LiMgFeF6 (P-31c)

The starting structure is that of LiCaGaF6 (P-31c), with Ga replaced by Fe, and Ca replaced by Mg.

Method
VASP relaxed the atoms and the lattice in PBE+U, with PBE PAW potentials (Li_sv, F, Mg, Fe_pv), a 520 eV cutoff, Gaussian smearing of 0.05 eV, U = 5.3 eV on Fe d and 5×5×3 k-points along the computed cell's own vectors. r2SCAN was run once at that geometry, with no U, from the same starting spins. The spins are collinear and spin–orbit coupling is left out, so no moment has an orbital part. An atom's moment is the part within a sphere round it, so the atoms' moments needn't add up to the cell's. In a test, such moments on V to Ni lay typically 0.2 to 0.4 μB from measured ordered moments. In a test, a search of spin orders like the one below ended with antiparallel spins for three in four known antiferromagnets, and with parallel ones for seven in eight ferromagnets.

Computing times, on virtual CPUs of a shared server
Method | k-points | Work | Runs | Total CPU time
PBE+U (VASP) | 5×5×3 | 1 cell of 18 atoms, relaxed | 3 | 25 min
r2SCAN (VASP) | 5×5×3 | 1 cell of 18 atoms, fixed geometry | 1 | 33 min
A total includes any relaxation, mostly from another method's geometry, and further runs for band edges, spin states, other properties or references, whose cells and meshes can differ.

The PBE+U formation energy is against the pure elements, each relaxed by the same method but with no U on Fe. It includes the fitted corrections of Wang et al. (2021) that the Materials Project uses: −0.462 eV for each F and −2.256 eV for each Fe. In a test on known compounds, such values lay typically 0.05 eV per atom from measured enthalpies, and over 0.18 in one case of ten. It doesn't show whether the crystal is stable against other compounds.

Structure
The crystal is trigonal, P-31c (No. 163), with a = 5.029 Å, c = 9.020 Å. These and the sites are of the conventional cell, and the computed one has 18 atoms.

Element | Site | Position | Spin moment in PBE+U (μB) | Spin moment in r2SCAN (μB)
Li | 2c | 1/3, 2/3, 1/4 | 0.00 | 0.00
F | 12i | 0.3386, 0.0124, 0.1298 | 0.08 | 0.10
Mg | 2b | 0, 0, 0 | 0.00 | 0.00
Fe | 2d | 2/3, 1/3, 1/4 | 4.43 | 4.30

Results
Property | Method and value
Net spin moment of the 18-atom cell | PBE+U gives 10.00 μB, r2SCAN gives 10.00 μB
Formation energy | PBE+U gives −3.179 eV/atom
Volume | PBE+U gives 10.97 Å³ per atom

In PBE+U the state given has parallel spins, and a gap at the computed k-points. Its spins started with sizes of 5 μB on Fe. The crystal was first relaxed from a start with parallel spins, and one other pattern of signs was then tried at that geometry. The first state is the one given. The other had antiparallel spins that cancel, and lay within 1 meV per atom of Fe of it, above or below. So small a difference leaves the true order open. The relaxation kept the symmetry of the atoms and their starting spins. Any distortions of under 0.02 Å were then averaged out.